Relaxed structures: SrIr3Ga2

In SrIr3Ga2, every Ir atom was replaced by Co, Ru or Rh. Each began in the structure of SrIr3Ga2, and the atoms and the lattice relaxed within its symmetry.

SrIr3Ga2 (P6/mmm), relaxed in PBEsol (our DFT code):
{"group": "P6/mmm", "cell": {"a": 5.554, "c": 3.916}, "sites": [["Ga", "2c", "1/3", "2/3", 0], ["Ir", "3g", 0, 0.5, 0.5], ["Sr", "1a", 0, 0, 0]]}

SrIr3Ga2 (P6/mmm), relaxed in AM05 (VASP):
{"group": "P6/mmm", "cell": {"a": 5.55, "c": 3.916}, "sites": [["Ga", "2c", "1/3", "2/3", 0], ["Ir", "3g", 0, 0.5, 0.5], ["Sr", "1a", 0, 0, 0]]}

SrIr3Ga2 (P6/mmm), relaxed in SCAN+rVV10 (VASP):
{"group": "P6/mmm", "cell": {"a": 5.509, "c": 3.888}, "sites": [["Ga", "2c", "1/3", "2/3", 0], ["Ir", "3g", 0, 0.5, 0.5], ["Sr", "1a", 0, 0, 0]]}

SrIr3Ga2 (P6/mmm), relaxed in rev-vdW-DF2 (CP2K):
{"group": "P6/mmm", "cell": {"a": 5.602, "c": 3.954}, "sites": [["Ga", "2c", "1/3", "2/3", 0], ["Ir", "3g", 0, 0.5, 0.5], ["Sr", "1a", 0, 0, 0]]}

SrCo3Ga2 (P6/mmm), spin-polarized, relaxed in AM05 (VASP):
{"group": "P6/mmm", "cell": {"a": 5.278, "c": 3.751}, "sites": [["Co", "3g", 0, 0.5, 0.5], ["Ga", "2c", "1/3", "2/3", 0], ["Sr", "1a", 0, 0, 0]]}

SrCo3Ga2 (P6/mmm), spin-polarized, relaxed in r2SCAN (our DFT code) (doubtful):
{"group": "P6/mmm", "cell": {"a": 5.434, "c": 3.798}, "sites": [["Co", "3g", 0, 0.5, 0.5], ["Ga", "2c", "1/3", "2/3", 0], ["Sr", "1a", 0, 0, 0]]}

SrCo3Ga2 (P6/mmm), spin-polarized, relaxed in HSE06 (our DFT code) (doubtful):
{"group": "P6/mmm", "cell": {"a": 5.561, "c": 3.966}, "sites": [["Co", "3g", 0, 0.5, 0.5], ["Ga", "2c", "1/3", "2/3", 0], ["Sr", "1a", 0, 0, 0]]}

SrRu3Ga2 (P6/mmm), spin-polarized, unstable to distortion according to a learned potential, relaxed in AM05 (VASP):
{"group": "P6/mmm", "cell": {"a": 5.444, "c": 4.039}, "sites": [["Ga", "2c", "1/3", "2/3", 0], ["Ru", "3g", 0, 0.5, 0.5], ["Sr", "1a", 0, 0, 0]]}

SrRu3Ga2 (P6/mmm), spin-polarized, unstable to distortion according to a learned potential, relaxed in r2SCAN (our DFT code) (doubtful):
{"group": "P6/mmm", "cell": {"a": 5.494, "c": 4.082}, "sites": [["Ga", "2c", "1/3", "2/3", 0], ["Ru", "3g", 0, 0.5, 0.5], ["Sr", "1a", 0, 0, 0]]}

SrRu3Ga2 (P6/mmm), spin-polarized, unstable to distortion according to a learned potential, relaxed in SCAN+rVV10 (VASP) (doubtful):
{"group": "P6/mmm", "cell": {"a": 5.447, "c": 4.063}, "sites": [["Ga", "2c", "1/3", "2/3", 0], ["Ru", "3g", 0, 0.5, 0.5], ["Sr", "1a", 0, 0, 0]]}

SrRu3Ga2 (P6/mmm), spin-polarized, unstable to distortion according to a learned potential, relaxed in HSE06 (our DFT code) (doubtful):
{"group": "P6/mmm", "cell": {"a": 5.476, "c": 4.124}, "sites": [["Ga", "2c", "1/3", "2/3", 0], ["Ru", "3g", 0, 0.5, 0.5], ["Sr", "1a", 0, 0, 0]]}

SrRh3Ga2 (P6/mmm), relaxed in AM05 (VASP):
{"group": "P6/mmm", "cell": {"a": 5.617, "c": 3.8}, "sites": [["Ga", "2c", "1/3", "2/3", 0], ["Rh", "3g", 0, 0.5, 0.5], ["Sr", "1a", 0, 0, 0]]}

SrRh3Ga2 (P6/mmm), relaxed in r2SCAN (our DFT code):
{"group": "P6/mmm", "cell": {"a": 5.701, "c": 3.766}, "sites": [["Ga", "2c", "1/3", "2/3", 0], ["Rh", "3g", 0, 0.5, 0.5], ["Sr", "1a", 0, 0, 0]]}

SrRh3Ga2 (P6/mmm), relaxed in SCAN+rVV10 (VASP):
{"group": "P6/mmm", "cell": {"a": 5.627, "c": 3.781}, "sites": [["Ga", "2c", "1/3", "2/3", 0], ["Rh", "3g", 0, 0.5, 0.5], ["Sr", "1a", 0, 0, 0]]}

SrRh3Ga2 (P6/mmm), relaxed in HSE06 (our DFT code):
{"group": "P6/mmm", "cell": {"a": 5.778, "c": 3.678}, "sites": [["Ga", "2c", "1/3", "2/3", 0], ["Rh", "3g", 0, 0.5, 0.5], ["Sr", "1a", 0, 0, 0]]}

SrRh3Ga2 (P6/mmm), relaxed in rev-vdW-DF2 (CP2K):
{"group": "P6/mmm", "cell": {"a": 5.684, "c": 3.84}, "sites": [["Ga", "2c", "1/3", "2/3", 0], ["Rh", "3g", 0, 0.5, 0.5], ["Sr", "1a", 0, 0, 0]]}

SrCo3Ga2 (P6/mmm), held on the lattice of SrIr3Ga2, spin-polarized, relaxed in PBEsol (our DFT code):
{"group": "P6/mmm", "cell": {"a": 5.554, "c": 3.916}, "sites": [["Co", "3g", 0, 0.5, 0.5], ["Ga", "2c", "1/3", "2/3", 0], ["Sr", "1a", 0, 0, 0]]}

SrCo3Ga2 (P6/mmm), held on the lattice of SrIr3Ga2, spin-polarized, relaxed in AM05 (VASP):
{"group": "P6/mmm", "cell": {"a": 5.55, "c": 3.916}, "sites": [["Co", "3g", 0, 0.5, 0.5], ["Ga", "2c", "1/3", "2/3", 0], ["Sr", "1a", 0, 0, 0]]}

SrCo3Ga2 (P6/mmm), held on the lattice of SrIr3Ga2, spin-polarized, relaxed in r2SCAN (our DFT code) (doubtful):
{"group": "P6/mmm", "cell": {"a": 5.604, "c": 3.905}, "sites": [["Co", "3g", 0, 0.5, 0.5], ["Ga", "2c", "1/3", "2/3", 0], ["Sr", "1a", 0, 0, 0]]}

SrCo3Ga2 (P6/mmm), held on the lattice of SrIr3Ga2, spin-polarized, relaxed in SCAN+rVV10 (VASP) (doubtful):
{"group": "P6/mmm", "cell": {"a": 5.509, "c": 3.888}, "sites": [["Co", "3g", 0, 0.5, 0.5], ["Ga", "2c", "1/3", "2/3", 0], ["Sr", "1a", 0, 0, 0]]}

SrCo3Ga2 (P6/mmm), held on the lattice of SrIr3Ga2, spin-polarized, relaxed in HSE06 (our DFT code) (doubtful):
{"group": "P6/mmm", "cell": {"a": 5.608, "c": 3.893}, "sites": [["Co", "3g", 0, 0.5, 0.5], ["Ga", "2c", "1/3", "2/3", 0], ["Sr", "1a", 0, 0, 0]]}
